Relaxed structures from a DFT study of interstitial Ti in La2O3 (P-3m1)

They can include metastable forms and reference structures, such as a clean host or a free molecule. Learned potentials proposed many of the starting structures, and made any amorphous part.

A periodic cell (La24O36Ti, charge +4), relaxed in r2SCAN:
61
Lattice="7.8705 0 -6.1266 -3.9353 6.8161 -6.1266 3.9353 6.8161 6.1266" pbc="T T T"
Ti 4.02 6.793 -9.187
O 2.462 5.932 -8.181
O 4.003 8.529 -8.167
O 5.403 5.969 -8.106
La 1.873 8.035 -7.178
La 3.905 4.405 -7.054
La 6.044 8.028 -7.038
O 5.922 3.414 -6.135
O 0.055 6.822 -6.123
O 5.923 10.264 -6.132
O 3.905 6.83 -5.629
La -1.843 5.588 -5.244
La 7.878 2.413 -5.123
La 5.786 12.468 -5.11
La 4.107 2.096 -4.475
La 1.98 5.702 -4.475
La 5.886 5.707 -4.475
La -0.23 9.004 -4.48
La 3.896 9.056 -4.479
La 7.942 9.36 -4.453
O 6.375 0.894 -4.074
O -2.427 7.623 -4.139
O 7.913 11.928 -4.125
O 3.937 4.405 -3.986
O 7.855 4.397 -3.962
O -0.157 4.639 -3.991
O 6.026 8.037 -3.984
O 4.061 11.43 -3.98
O 1.84 8.023 -3.92
O 4.043 2.2 -2.165
O -0.009 2.421 -2.19
O 9.719 5.614 -2.191
O -0.157 9.015 -2.153
O 1.932 5.656 -2.128
O 5.926 5.663 -2.133
O 3.941 9.12 -2.132
O 7.865 9.255 -2.136
O 2.096 12.433 -2.126
La 1.919 1.154 -1.655
La -0.197 4.722 -1.665
La -0.013 11.388 -1.653
La 4.196 11.426 -1.675
La 7.824 4.318 -1.643
La 9.855 7.928 -1.648
La 3.917 4.521 -1.475
La 5.924 7.949 -1.47
La 1.946 7.978 -1.461
O 6.025 3.446 -0.062
O 0.002 6.677 -0.056
O 5.782 10.282 -0.055
O 3.934 6.812 0.001
O 7.88 6.927 0.049
O 1.853 10.144 0.048
O 2.067 3.332 0.053
La 1.933 5.681 1.467
La 5.915 5.658 1.468
La 3.936 9.114 1.462
O 3.941 4.503 2.125
O 1.928 7.973 2.13
O 5.924 7.961 2.127
O 3.911 6.832 5.624

A periodic cell (La48O72Ti, charge +2, atomic moments summing to 1.7 μB), relaxed in r2SCAN:
121
Lattice="-11.8058 -6.8161 0 0 -13.6322 0 -7.8705 0 12.2532" pbc="T T T"
O -3.936 -13.63 0.026
O -0.024 -13.596 0.004
O -5.926 -10.254 0.006
O -7.872 -6.816 0.046
O -5.864 -3.407 0.008
O -9.884 -17.01 0.075
O -7.906 -13.611 0.062
O -9.841 -10.276 0.076
O -1.932 -10.201 0.061
O -3.891 -6.795 0.069
O -1.971 -3.441 0.059
La -9.742 -14.824 1.419
La -11.807 -11.246 1.419
La -2.066 -8.005 1.421
La -5.878 -14.776 1.53
La -3.959 -11.376 1.53
La -5.927 -7.958 1.534
La -9.834 -7.929 1.533
La -7.857 -4.559 1.533
La -1.975 -1.105 1.53
La -11.812 -18.107 1.553
La -7.93 -11.395 1.555
La -3.879 -4.571 1.554
O -7.852 -15.912 2.197
O -5.923 -12.497 2.183
O -1.963 -12.475 2.184
O -11.81 -9.065 2.196
O -7.88 -9.102 2.18
O -3.954 -9.098 2.196
O -9.851 -5.665 2.177
O -5.888 -5.678 2.177
O -3.925 -2.286 2.184
O -11.806 -15.652 2.285
O -10.059 -12.622 2.285
O -1.754 -5.801 2.282
Ti -11.804 -13.63 3.353
O -11.805 -18.196 3.956
O -5.916 -14.764 3.971
O -13.669 -14.705 4.006
O -9.946 -14.704 4.009
O -11.808 -11.481 4.007
O -3.931 -11.35 3.971
O -7.855 -11.345 3.958
O -13.772 -7.96 3.972
O -9.847 -7.965 3.971
O -5.889 -7.949 3.972
O -7.883 -4.529 3.97
O -3.958 -4.534 3.957
La -13.782 -19.334 4.631
La -7.911 -15.873 4.615
La -5.88 -12.489 4.631
La -11.815 -9.134 4.614
La -7.853 -9.062 4.631
La -3.893 -9.068 4.614
La -9.83 -5.707 4.63
La -5.936 -5.673 4.629
La -3.955 -2.253 4.631
La -11.809 -16.066 4.853
La -13.916 -12.414 4.851
La -9.7 -12.413 4.855
O -11.809 -13.631 5.881
O -13.784 -17.067 6.127
O -7.841 -13.622 6.129
O -13.796 -10.201 6.128
O -9.831 -10.203 6.141
O -15.743 -6.814 6.142
O -7.872 -6.814 6.109
O -3.956 -6.815 6.142
O -9.83 -3.426 6.142
O -5.896 -10.226 6.169
O -11.814 -6.82 6.167
O -5.909 -3.398 6.167
La -9.85 -7.955 7.639
La -5.896 -7.957 7.64
La -7.871 -4.533 7.64
La -15.747 -18.187 7.656
La -13.801 -14.779 7.675
La -9.816 -14.783 7.674
La -15.787 -11.332 7.696
La -11.807 -11.328 7.675
La -7.824 -11.334 7.696
La -13.785 -7.942 7.656
La -11.809 -4.595 7.698
La -5.894 -1.132 7.656
O -9.844 -12.501 8.249
O -15.723 -15.912 8.312
O -11.812 -15.896 8.251
O -13.767 -12.495 8.252
O -5.896 -12.504 8.343
O -15.741 -9.076 8.34
O -11.826 -9.097 8.311
O -7.87 -9.066 8.309
O -13.787 -5.681 8.342
O -9.823 -5.69 8.311
O -5.923 -5.688 8.31
O -7.875 -2.25 8.312
O -15.751 -18.172 10.133
O -17.677 -14.786 10.093
O -13.773 -14.755 10.101
O -9.85 -14.769 10.098
O -15.745 -11.365 10.099
O -11.8 -11.363 10.101
O -7.876 -11.353 10.098
O -17.709 -7.959 10.133
O -9.872 -7.968 10.091
O -13.77 -7.943 10.13
O -11.801 -4.541 10.1
O -7.871 -4.505 10.094
La -15.721 -15.916 10.744
La -17.737 -12.511 10.742
La -11.83 -9.093 10.744
La -7.873 -9.055 10.741
La -9.812 -5.694 10.742
La -7.872 -2.246 10.743
La -17.721 -19.319 10.788
La -11.819 -15.912 10.768
La -13.777 -12.478 10.767
La -9.827 -12.498 10.766
La -15.731 -9.09 10.787
La -13.778 -5.666 10.787
O -7.873 -6.816 12.134

A periodic cell (La24O36Ti, charge +3, atomic moments summing to 0.8 μB), relaxed in r2SCAN:
61
Lattice="7.8705 0 -6.1266 -3.9353 6.8161 -6.1266 3.9353 6.8161 6.1266" pbc="T T T"
Ti 4.08 6.788 -9.179
O 2.43 5.875 -8.261
O 4.006 8.728 -8.201
O 5.517 5.877 -8.047
La 1.876 8.052 -7.369
La 3.925 4.376 -7.157
La 6.007 8.04 -7.14
O 5.921 3.384 -6.122
O 0.098 6.854 -6.117
O 5.955 10.308 -6.133
O 3.871 6.874 -5.717
La -1.83 5.562 -5.226
La 7.849 2.442 -4.975
La 5.874 12.483 -4.9
La 4.062 2.123 -4.516
La 1.985 5.731 -4.525
La 5.87 5.731 -4.52
La -0.179 9.024 -4.532
La 3.873 9.055 -4.523
La 7.951 9.31 -4.481
O -2.404 7.607 -4.123
O 8.035 11.751 -4.068
O 6.22 1.024 -3.979
O 3.937 4.44 -4.003
O 7.836 4.488 -3.953
O -0.117 4.625 -4.001
O 5.988 8.035 -3.985
O 1.857 8.019 -3.884
O 4.038 11.41 -3.949
O 9.752 5.616 -2.25
O 3.954 2.235 -2.185
O -0.016 2.395 -2.197
O -0.156 9.036 -2.188
O 1.928 5.66 -2.143
O 5.9 5.666 -2.149
O 3.942 9.108 -2.148
O 7.862 9.174 -2.136
O 2.083 12.446 -2.079
La 1.89 1.162 -1.61
La 7.842 4.392 -1.591
La -0.188 4.703 -1.65
La 9.858 7.898 -1.602
La -0.034 11.382 -1.633
La 4.168 11.385 -1.645
La 3.904 4.542 -1.494
La 5.906 7.939 -1.484
La 1.93 7.979 -1.469
O 5.81 10.251 -0.066
O 5.954 3.404 -0.045
O 0.021 6.754 -0.049
O 3.938 6.808 -0.011
O 7.913 6.835 0.049
O 1.917 10.126 0.022
O 2.02 3.327 0.072
La 1.94 5.686 1.45
La 5.923 5.647 1.484
La 3.94 9.104 1.474
O 3.954 4.512 2.123
O 5.913 7.931 2.142
O 1.952 7.965 2.141
O 3.847 6.805 5.727

A periodic cell (La24O36Ti, charge +3, atomic moments summing to 0.8 μB), relaxed in r2SCAN:
61
Lattice="7.8705 0 -6.1266 -3.9353 6.8161 -6.1266 3.9353 6.8161 6.1266" pbc="T T T"
O 4.099 6.828 -11.884
O 1.977 5.712 -8.271
O 5.939 5.663 -8.258
O 3.929 9.146 -8.228
La 3.944 4.555 -7.591
La 1.991 7.977 -7.607
La 5.953 7.964 -7.56
O 5.992 3.538 -6.16
O 5.9 10.247 -6.152
O 1.968 3.395 -6.07
O 0.005 6.829 -6.11
O 3.925 6.816 -6.126
O 7.816 6.911 -6.094
La 1.955 5.68 -4.605
La 5.944 5.664 -4.646
La 3.986 9.098 -4.637
La 3.727 2.249 -4.467
La 7.949 2.247 -4.487
La -1.955 5.735 -4.516
La 8.038 8.934 -4.457
La 0.026 9.201 -4.539
La 5.996 12.456 -4.519
O 5.824 1.18 -4.085
O 3.924 4.544 -3.962
O 8.04 4.605 -3.969
O 1.973 7.948 -3.969
O 5.945 7.968 -3.969
O 0.015 4.421 -3.948
O 7.91 11.259 -3.924
O 3.959 11.389 -3.931
O -1.871 7.992 -3.826
O 3.914 2.254 -2.158
O 6.024 5.624 -2.239
O 0.052 9.21 -2.191
O 3.943 9.166 -2.186
O -0.145 1.794 -2.095
O 7.993 9.041 -2.086
O 1.753 12.547 -2.096
O 1.892 5.594 -2.016
O 10.126 6.003 -1.842
La -0.09 4.317 -1.641
La 4.049 4.585 -1.583
La 8.069 4.652 -1.609
La 5.895 7.924 -1.573
La 2.007 7.962 -1.607
La 3.883 11.432 -1.565
La 2.079 1.131 -1.272
La 0.044 11.23 -1.123
La 9.669 8.074 -0.851
O 4.038 6.831 -0.32
O 1.953 3.249 0.046
O 7.736 6.814 0.033
O 1.975 10.139 0.021
O 5.785 3.451 0.113
La 1.81 5.576 0.872
La 3.943 9.139 1.19
La 6.025 5.62 1.348
O 2.219 7.595 2.006
O 3.786 5.079 2.163
O 5.636 7.826 2.22
Ti 3.69 6.796 3.108

A periodic cell (La24O36Ti, charge +4), relaxed in HSE06:
61
Lattice="7.8705 0 -6.1266 -3.9353 6.8161 -6.1266 3.9353 6.8161 6.1266" pbc="T T T"
O 4.106 5.193 -10.008
Ti 4.336 7.104 -9.256
O 2.017 5.713 -8.238
O 5.595 6.158 -8.129
O 4.183 8.571 -8.045
La 3.875 4.545 -7.386
La 1.83 7.946 -7.43
La 6.161 8.068 -6.865
O 2.02 10.107 -6.224
O 2.043 3.35 -6.082
O 5.773 3.536 -6.096
O -0.01 6.943 -6.116
O 6.08 10.415 -6.08
O 3.819 6.704 -5.773
La 7.793 2.483 -5.335
La -1.835 5.58 -5.295
La 5.827 12.49 -4.777
La 3.888 2.256 -4.633
La 3.825 9.007 -4.557
La 5.841 5.614 -4.496
La 1.993 5.684 -4.546
La -0.153 9.02 -4.512
La 7.978 9.353 -4.451
O -2.36 7.776 -4.279
O -0.155 4.609 -4.074
O 6.021 8.007 -4.135
O 7.808 4.326 -3.992
O 3.923 11.33 -4.006
O 6.616 0.948 -3.871
O 3.915 4.484 -3.857
O 1.869 7.981 -3.888
O 3.978 2.178 -2.285
O 9.684 5.592 -2.32
O 1.913 5.64 -2.178
O 3.974 9.038 -2.189
O 7.859 9.228 -2.19
O -0.067 2.411 -2.096
O 5.974 5.649 -2.113
O -0.14 9.008 -2.135
O 2.03 12.455 -2.089
La 1.928 1.159 -1.665
La 7.857 4.305 -1.655
La -0.187 4.768 -1.748
La 4.038 11.315 -1.678
La -0.09 11.386 -1.651
La 9.793 7.826 -1.64
La 3.903 4.492 -1.484
La 1.959 7.929 -1.489
La 5.93 7.934 -1.531
O 0.078 6.631 -0.075
O 2.035 3.357 0.009
O 3.935 6.82 -0.037
O 1.89 10.159 0.037
O 8.02 6.968 0.106
La 1.9 5.644 1.418
La 5.876 5.644 1.467
La 3.907 9.079 1.469
O 3.94 4.511 2.099
O 5.841 7.92 2.136
O 1.926 7.959 2.12
O 3.786 6.765 5.715

A periodic cell (La24O36Ti, charge +3, net moment 1 μB), relaxed in HSE06:
61
Lattice="7.8705 0 -6.1266 -3.9353 6.8161 -6.1266 3.9353 6.8161 6.1266" pbc="T T T"
Ti 4.24 7.025 -9.218
O 2.119 5.772 -8.281
O 5.629 6.023 -8.088
O 4.08 8.692 -8.017
La 3.903 4.47 -7.41
La 1.845 7.993 -7.435
La 6.095 8.053 -6.998
O 1.988 10.179 -6.197
O 5.771 3.477 -6.102
O -0.002 6.908 -6.115
O 6.069 10.396 -6.112
O 3.827 6.72 -5.782
La 7.785 2.47 -5.24
La -1.841 5.556 -5.219
La 5.885 12.512 -4.772
La 3.978 2.209 -4.583
La 2.005 5.693 -4.562
La 3.844 9.032 -4.57
La 5.831 5.646 -4.521
La -0.17 9.027 -4.534
La 7.965 9.309 -4.498
O -2.394 7.74 -4.245
O 5.986 8.008 -4.14
O 7.814 4.391 -4.01
O -0.118 4.592 -4.045
O 3.964 11.357 -3.993
O 6.399 1.082 -3.9
O 3.92 4.468 -3.881
O 1.874 7.996 -3.913
O 8.052 11.808 -3.907
O 9.703 5.599 -2.323
O 3.946 2.206 -2.231
O 1.926 5.662 -2.18
O -0.141 9.017 -2.173
O 3.968 9.073 -2.2
O 7.851 9.162 -2.21
O -0.051 2.392 -2.081
O 5.951 5.659 -2.145
O 2.044 12.45 -2.088
La -0.167 4.751 -1.714
La 4.083 11.35 -1.671
La 1.925 1.15 -1.636
La 7.854 4.334 -1.643
La 9.796 7.835 -1.634
La -0.083 11.382 -1.644
La 3.907 4.517 -1.489
La 5.917 7.933 -1.526
La 1.952 7.954 -1.506
O 0.1 6.71 -0.074
O 2.043 3.366 0.03
O 3.957 6.837 -0.041
O 1.914 10.148 0.023
O 5.949 10.17 -0.01
O 7.981 6.935 0.074
La 1.915 5.66 1.422
La 5.901 5.642 1.472
La 3.935 9.075 1.482
O 3.947 4.521 2.105
O 1.96 7.959 2.126
O 5.873 7.922 2.154
O 3.761 6.728 5.767

A periodic cell (La24O36Ti, charge +2, net moment 2 μB), relaxed in HSE06:
61
Lattice="7.8705 0 -6.1266 -3.9353 6.8161 -6.1266 3.9353 6.8161 6.1266" pbc="T T T"
Ti 3.936 6.818 -9.195
O 2.182 5.799 -8.274
O 5.695 5.809 -8.276
O 3.93 8.842 -8.273
La 3.942 4.407 -7.42
La 1.843 8.02 -7.422
La 6.024 8.028 -7.422
O 5.904 3.414 -6.128
O 0.003 6.818 -6.127
O 5.901 10.225 -6.128
O 3.937 6.815 -5.931
La 7.866 2.414 -4.838
La -1.841 5.616 -4.836
La 5.782 12.423 -4.836
La 2.018 5.69 -4.565
La 5.872 5.719 -4.565
La 3.919 9.042 -4.565
La 4.019 2.18 -4.542
La -0.122 9.065 -4.542
La 7.911 9.209 -4.542
O 6.111 1.011 -3.986
O 3.945 4.484 -3.952
O 7.852 4.531 -3.953
O 0.001 4.568 -3.955
O -2.18 7.838 -3.987
O 1.912 7.975 -3.953
O 5.952 7.991 -3.954
O 3.956 11.35 -3.954
O 7.877 11.608 -3.988
O -0.009 2.335 -2.177
O 3.936 2.251 -2.176
O 9.791 5.644 -2.175
O 1.961 5.69 -2.159
O 5.901 5.672 -2.159
O -0.02 9.101 -2.176
O 3.946 9.093 -2.159
O 7.892 9.105 -2.177
O 2.025 12.477 -2.175
La 1.918 1.131 -1.565
La 7.83 4.427 -1.588
La -0.081 4.64 -1.588
La 9.87 7.916 -1.566
La 0.019 11.408 -1.563
La 4.059 11.386 -1.588
La 3.916 4.545 -1.499
La 5.916 7.938 -1.5
La 1.978 7.972 -1.5
O 5.911 3.402 -0.056
O -0.01 6.814 -0.054
O 5.907 10.234 -0.054
O 1.966 3.402 0.049
O 3.937 6.819 -0.001
O 7.878 6.82 0.05
O 1.962 10.23 0.051
La 1.957 5.697 1.497
La 5.894 5.664 1.497
La 3.957 9.09 1.497
O 3.926 4.543 2.157
O 5.911 7.946 2.157
O 1.97 7.963 2.155
O 3.936 6.821 5.929

A periodic cell (La24O36Ti, charge +1, net moment 3 μB), relaxed in HSE06:
61
Lattice="7.8705 0 -6.1266 -3.9353 6.8161 -6.1266 3.9353 6.8161 6.1266" pbc="T T T"
Ti 3.936 6.818 -9.191
O 2.108 5.756 -8.304
O 5.768 5.766 -8.304
O 3.931 8.932 -8.303
La 3.941 4.443 -7.471
La 1.878 8.002 -7.472
La 5.99 8.009 -7.471
O 5.904 3.411 -6.128
O 0.002 6.819 -6.127
O 5.904 10.226 -6.128
O 3.937 6.817 -5.879
La 7.867 2.376 -4.786
La -1.876 5.635 -4.785
La 5.816 12.443 -4.786
La 4.009 2.198 -4.558
La 2.014 5.692 -4.564
La 5.872 5.715 -4.565
La 3.922 9.044 -4.565
La -0.101 9.065 -4.557
La 7.9 9.191 -4.557
O 6.039 1.053 -3.954
O 7.853 4.537 -3.959
O 0.003 4.566 -3.96
O -2.106 7.879 -3.953
O 3.953 11.349 -3.96
O 7.875 11.521 -3.955
O 3.944 4.49 -3.939
O 1.916 7.974 -3.938
O 5.948 7.988 -3.939
O -0.008 2.33 -2.192
O 3.934 2.253 -2.171
O 9.796 5.647 -2.191
O 1.965 5.69 -2.153
O 5.899 5.675 -2.153
O -0.016 9.103 -2.17
O 3.944 9.09 -2.154
O 7.891 9.099 -2.17
O 2.021 12.478 -2.191
La 1.922 1.129 -1.566
La 7.842 4.446 -1.573
La -0.071 4.623 -1.573
La 9.871 7.919 -1.566
La 0.016 11.406 -1.566
La 4.038 11.386 -1.573
La 3.921 4.537 -1.498
La 5.918 7.946 -1.497
La 1.969 7.972 -1.497
O 1.966 3.399 0.039
O 5.911 3.402 -0.046
O -0.009 6.815 -0.045
O 3.937 6.818 -0.001
O 7.879 6.819 0.04
O 1.96 10.232 0.04
O 5.906 10.235 -0.044
La 1.954 5.69 1.494
La 5.903 5.665 1.494
La 3.952 9.098 1.494
O 3.928 4.546 2.15
O 5.908 7.947 2.149
O 1.972 7.959 2.149
O 3.936 6.82 5.876

A periodic cell (La24O36Ti, net moment 2 μB), relaxed in HSE06:
61
Lattice="7.8705 0 -6.1266 -3.9353 6.8161 -6.1266 3.9353 6.8161 6.1266" pbc="T T T"
Ti 3.936 6.818 -9.191
O 2.114 5.761 -8.31
O 5.75 5.791 -8.306
O 3.942 8.905 -8.308
La 3.954 4.443 -7.48
La 1.882 8.013 -7.49
La 5.991 8.006 -7.454
O 5.904 3.41 -6.128
O 0.001 6.818 -6.128
O 5.903 10.225 -6.128
O 3.947 6.821 -5.854
La 7.853 2.377 -4.776
La -1.881 5.623 -4.767
La 5.816 12.444 -4.803
La 4.025 2.195 -4.562
La 2.012 5.704 -4.571
La 5.871 5.703 -4.552
La 3.926 9.043 -4.561
La -0.118 9.057 -4.561
La 7.906 9.208 -4.558
O 6.058 1.028 -3.952
O 0.026 4.57 -3.962
O 7.877 4.554 -3.96
O 3.95 11.347 -3.955
O 3.923 4.493 -3.945
O -2.113 7.874 -3.948
O 1.916 7.985 -3.941
O 5.95 7.985 -3.939
O 7.865 11.546 -3.949
O 3.91 2.249 -2.169
O 0.013 2.326 -2.185
O 9.794 5.65 -2.191
O 1.971 5.69 -2.157
O 5.896 5.685 -2.151
O -0.014 9.104 -2.175
O 3.933 9.094 -2.154
O 7.867 9.083 -2.17
O 2.021 12.468 -2.189
La 1.924 1.116 -1.559
La 7.835 4.428 -1.573
La -0.087 4.624 -1.568
La 9.871 7.931 -1.58
La 0.012 11.408 -1.569
La 4.055 11.394 -1.57
La 3.925 4.527 -1.507
La 1.966 7.968 -1.499
La 5.916 7.95 -1.49
O 5.883 10.23 -0.052
O 1.989 3.406 0.048
O 5.93 3.411 -0.047
O 0.016 6.785 -0.046
O 3.937 6.818 -0.002
O 7.855 6.849 0.042
O 1.941 10.225 0.042
La 1.956 5.686 1.487
La 5.906 5.668 1.495
La 3.947 9.107 1.503
O 1.975 7.951 2.146
O 3.94 4.541 2.15
O 5.901 7.947 2.154
O 3.925 6.815 5.851

A periodic cell (La24O36Ti, charge -1, net moment 1 μB), relaxed in HSE06:
61
Lattice="7.8705 0 -6.1266 -3.9353 6.8161 -6.1266 3.9353 6.8161 6.1266" pbc="T T T"
Ti 3.936 6.818 -9.191
O 2.138 5.774 -8.314
O 5.735 5.794 -8.318
O 3.933 8.891 -8.313
La 3.946 4.443 -7.476
La 1.876 8.004 -7.491
La 5.992 8.012 -7.475
O 5.904 3.41 -6.128
O 0.001 6.818 -6.128
O 5.903 10.225 -6.128
O 3.931 6.823 -5.835
La 7.861 2.376 -4.781
La -1.875 5.632 -4.766
La 5.815 12.439 -4.781
La 4.039 2.187 -4.571
La 2.004 5.708 -4.559
La 5.862 5.703 -4.56
La 3.926 9.043 -4.563
La -0.129 9.051 -4.567
La 7.904 9.22 -4.559
O 0.029 4.548 -3.955
O 7.859 4.57 -3.959
O 3.936 11.34 -3.958
O 6.073 1.025 -3.94
O 3.919 4.492 -3.946
O -2.136 7.863 -3.944
O 1.92 7.99 -3.931
O 5.956 7.979 -3.948
O 7.875 11.561 -3.944
O 0.017 2.327 -2.185
O 3.908 2.271 -2.176
O 1.972 5.691 -2.154
O 5.893 5.688 -2.158
O 9.788 5.656 -2.182
O 0 9.112 -2.172
O 3.933 9.085 -2.162
O 7.885 9.066 -2.171
O 2.017 12.462 -2.198
La 1.933 1.112 -1.571
La 7.836 4.417 -1.571
La -0.102 4.633 -1.559
La 9.882 7.931 -1.572
La 0.011 11.408 -1.566
La 4.066 11.4 -1.564
La 3.92 4.53 -1.503
La 1.962 7.971 -1.493
La 5.92 7.954 -1.5
O 2.015 3.413 0.041
O 5.931 3.441 -0.044
O 0.023 6.787 -0.044
O 3.936 6.818 -0.002
O 7.849 6.847 0.04
O 1.94 10.195 0.039
O 5.857 10.224 -0.044
La 1.952 5.682 1.498
La 5.91 5.665 1.489
La 3.952 9.105 1.498
O 3.938 4.55 2.159
O 1.978 7.948 2.153
O 5.9 7.945 2.151
O 3.942 6.813 5.83

A periodic cell (La24O36Ti, charge -2), relaxed in HSE06:
61
Lattice="7.8705 0 -6.1266 -3.9353 6.8161 -6.1266 3.9353 6.8161 6.1266" pbc="T T T"
O 6.038 5.76 -8.397
O 2.017 5.655 -8.335
O 3.951 9.072 -8.332
La 4.078 4.608 -7.695
La 1.949 7.941 -7.731
La 5.893 7.962 -7.476
O 0.011 6.812 -6.48
O 5.806 3.427 -6.166
O 5.976 10.296 -6.163
O 7.821 0.078 -6.119
O 3.95 6.802 -6.143
O 2.071 10.225 -6.122
O 7.861 6.828 -5.814
La -2.036 5.642 -4.819
La 2.013 5.653 -4.818
La 0.005 9.174 -4.818
La 5.914 12.485 -4.654
La 7.998 2.193 -4.603
La 3.949 2.303 -4.648
La 5.925 5.697 -4.553
La 3.801 9.029 -4.601
La 7.854 9.064 -4.553
O 5.908 1.143 -3.992
O 7.864 4.487 -3.952
O 3.937 4.553 -3.959
O -0.003 4.705 -3.961
O -1.801 7.86 -3.974
O 1.821 7.874 -3.96
O 3.941 11.364 -3.993
O 7.868 11.357 -3.961
O 5.847 7.985 -3.943
Ti -0.001 6.821 -3.108
O 1.808 5.779 -2.26
O -0.003 8.953 -2.271
O 0.012 2.279 -2.195
O 3.947 2.34 -2.2
O 5.901 5.683 -2.162
O 9.827 5.689 -2.165
O 3.91 9.094 -2.203
O 7.861 9.091 -2.163
O 1.921 12.477 -2.198
La 2.005 1.124 -1.597
La 3.803 4.646 -1.565
La -0.018 11.228 -1.574
La 3.945 11.392 -1.608
La 7.86 4.509 -1.518
La 5.877 7.977 -1.511
La 9.862 7.969 -1.512
La -0.004 4.512 -1.349
La 1.992 7.981 -1.348
O 1.974 3.437 -0.017
O 3.974 6.756 -0.041
O 7.868 6.823 -0.002
O 5.83 10.146 0.001
O 1.937 10.22 -0.014
La 5.884 5.686 1.479
La 3.946 9.229 1.536
La 1.934 5.712 1.568
O 5.909 7.959 2.141
O 3.928 4.57 2.161
O 2.017 7.988 2.179

A periodic cell (La24O36Ti, charge +4), relaxed in DD-RSH-CAM:
61
Lattice="7.8705 0 -6.1266 -3.9353 6.8161 -6.1266 3.9353 6.8161 6.1266" pbc="T T T"
O 4.114 5.223 -10.003
O 2.712 7.75 -9.99
Ti 4.355 7.104 -9.256
O 2.005 5.701 -8.234
O 5.588 6.167 -8.119
O 4.192 8.556 -8.046
La 3.872 4.55 -7.388
La 1.828 7.941 -7.44
La 6.168 8.072 -6.863
O 2.04 10.102 -6.236
O 2.047 3.345 -6.08
O 5.774 3.541 -6.094
O -0.013 6.948 -6.117
O 6.093 10.424 -6.08
O 3.807 6.698 -5.764
La 7.793 2.482 -5.333
La -1.835 5.578 -5.305
La 5.83 12.497 -4.772
La 3.869 2.269 -4.638
La 3.814 9.006 -4.555
La 5.84 5.615 -4.494
La 1.992 5.686 -4.54
La -0.155 9.016 -4.513
La 7.977 9.352 -4.453
O -2.357 7.769 -4.276
O 6.016 8.011 -4.152
O -0.164 4.608 -4.071
O 7.81 4.323 -3.991
O 3.918 11.333 -4.005
O 1.869 7.981 -3.88
O 3.914 4.493 -3.85
O 3.979 2.179 -2.295
O 9.68 5.589 -2.326
O 1.91 5.635 -2.175
O 3.974 9.034 -2.193
O 7.849 9.234 -2.199
O -0.07 2.414 -2.084
O 5.979 5.65 -2.113
O -0.138 9.005 -2.136
O 2.03 12.454 -2.079
La 1.929 1.16 -1.665
La 7.858 4.303 -1.667
La -0.191 4.771 -1.748
La 4.033 11.311 -1.686
La -0.094 11.387 -1.656
La 9.787 7.822 -1.647
La 3.901 4.491 -1.491
La 1.957 7.923 -1.495
La 5.925 7.933 -1.544
O 0.08 6.625 -0.078
O 2.043 3.343 0.018
O 3.936 6.816 -0.041
O 1.886 10.156 0.048
O 8.041 6.996 0.115
La 1.903 5.641 1.421
La 5.87 5.646 1.482
La 3.902 9.077 1.485
O 3.945 4.508 2.097
O 5.835 7.918 2.141
O 1.922 7.958 2.118
O 3.779 6.767 5.702

A periodic cell (La24O36Ti, charge +3, net moment 1 μB), relaxed in DD-RSH-CAM:
61
Lattice="7.8705 0 -6.1266 -3.9353 6.8161 -6.1266 3.9353 6.8161 6.1266" pbc="T T T"
Ti 4.242 7.025 -9.219
O 2.121 5.772 -8.282
O 5.626 6.03 -8.086
O 4.082 8.685 -8.015
La 3.905 4.471 -7.414
La 1.844 7.992 -7.441
La 6.098 8.055 -6.996
O 1.986 10.175 -6.199
O 5.77 3.478 -6.099
O -0.001 6.909 -6.117
O 6.073 10.398 -6.111
O 3.825 6.718 -5.778
La 7.786 2.468 -5.24
La -1.841 5.558 -5.216
La 5.883 12.513 -4.77
La 3.975 2.209 -4.58
La 2.005 5.694 -4.558
La 3.841 9.031 -4.568
La 5.83 5.647 -4.518
La -0.176 9.024 -4.527
La 7.968 9.312 -4.491
O -2.395 7.739 -4.249
O 5.986 8.011 -4.143
O 7.812 4.388 -4.011
O -0.12 4.593 -4.044
O 3.964 11.357 -3.992
O 6.406 1.076 -3.899
O 3.92 4.47 -3.878
O 1.874 7.996 -3.911
O 8.05 11.816 -3.907
O 9.702 5.598 -2.324
O 3.946 2.206 -2.233
O 1.924 5.662 -2.182
O -0.141 9.017 -2.17
O 3.969 9.074 -2.203
O 7.852 9.164 -2.211
O -0.051 2.392 -2.079
O 5.951 5.657 -2.147
O 2.046 12.449 -2.088
La 7.853 4.329 -1.65
La -0.17 4.753 -1.717
La 4.086 11.35 -1.677
La 1.925 1.15 -1.638
La 9.798 7.833 -1.638
La -0.083 11.383 -1.648
La 3.907 4.517 -1.492
La 5.917 7.932 -1.533
La 1.952 7.954 -1.51
O 0.101 6.711 -0.075
O 2.044 3.365 0.029
O 3.957 6.838 -0.041
O 1.915 10.15 0.025
O 5.954 10.167 -0.009
O 7.984 6.939 0.074
La 1.913 5.658 1.425
La 5.9 5.642 1.476
La 3.935 9.076 1.489
O 3.947 4.521 2.107
O 1.961 7.959 2.127
O 5.872 7.921 2.158
O 3.758 6.726 5.763
